Relaxed structures: Mo2SSe2Te

Sheets with different numbers of (001) layers were taken from layered Mo2SSe2Te, stacked as in the bulk. Indices refer to the conventional cell of the ordered crystal (P21/m). Each sheet stands free in vacuum, and its atoms and in-plane lattice relaxed.

A sheet of Mo2SSe2Te (P21/m), 1 layer, relaxed in r2SCAN+D3(BJ) (VASP):
6
Lattice="5.7348 0 0 0 3.3267 0 0 0 16.6091" pbc="T T F"
Se 3.348 0.832 6.507
Se 0.467 2.495 6.587
Mo 1.468 0.832 8.201
Mo 4.254 2.495 8.2
S 3.341 0.832 9.688
Te 0.465 2.495 10.096

A sheet of Mo2SSe2Te (P21/m), 1 layer, relaxed in PBE+D3(BJ) (GPAW):
6
Lattice="5.6841 0 0 0 3.3005 0 0 0 16.6091" pbc="T T F"
Se 3.319 0.825 6.494
Se 0.463 2.475 6.566
Mo 1.452 0.825 8.2
Mo 4.219 2.475 8.203
S 3.312 0.825 9.707
Te 0.462 2.475 10.108

A sheet of Mo2SSe2Te (P21/m), 2 layers, relaxed in r2SCAN+D3(BJ) (VASP):
12
Lattice="5.7334 0 0 0 3.3241 0 0 0 23.2231" pbc="T T F"
Se 3.36 0.831 6.387
Se 0.476 2.493 6.464
Mo 1.479 0.831 8.077
Mo 4.266 2.493 8.082
S 3.348 0.831 9.566
Te 0.485 2.493 9.975
Te 4.519 0.831 13.248
S 1.655 2.493 13.657
Mo 0.738 0.831 15.141
Mo 3.524 2.493 15.146
Se 4.527 0.831 16.759
Se 1.644 2.493 16.836

A sheet of Mo2SSe2Te (P21/m), 2 layers, relaxed in PBE+D3(BJ) (GPAW):
12
Lattice="5.685 0 0 0 3.2978 0 0 0 23.2231" pbc="T T F"
Se 3.308 0.824 6.486
Se 0.444 2.473 6.553
Mo 1.438 0.824 8.184
Mo 4.207 2.473 8.198
S 3.292 0.824 9.696
Te 0.461 2.473 10.096
Te 4.501 0.824 13.127
S 1.67 2.473 13.527
Mo 0.754 0.824 15.025
Mo 3.524 2.473 15.039
Se 4.517 0.824 16.67
Se 1.653 2.473 16.737
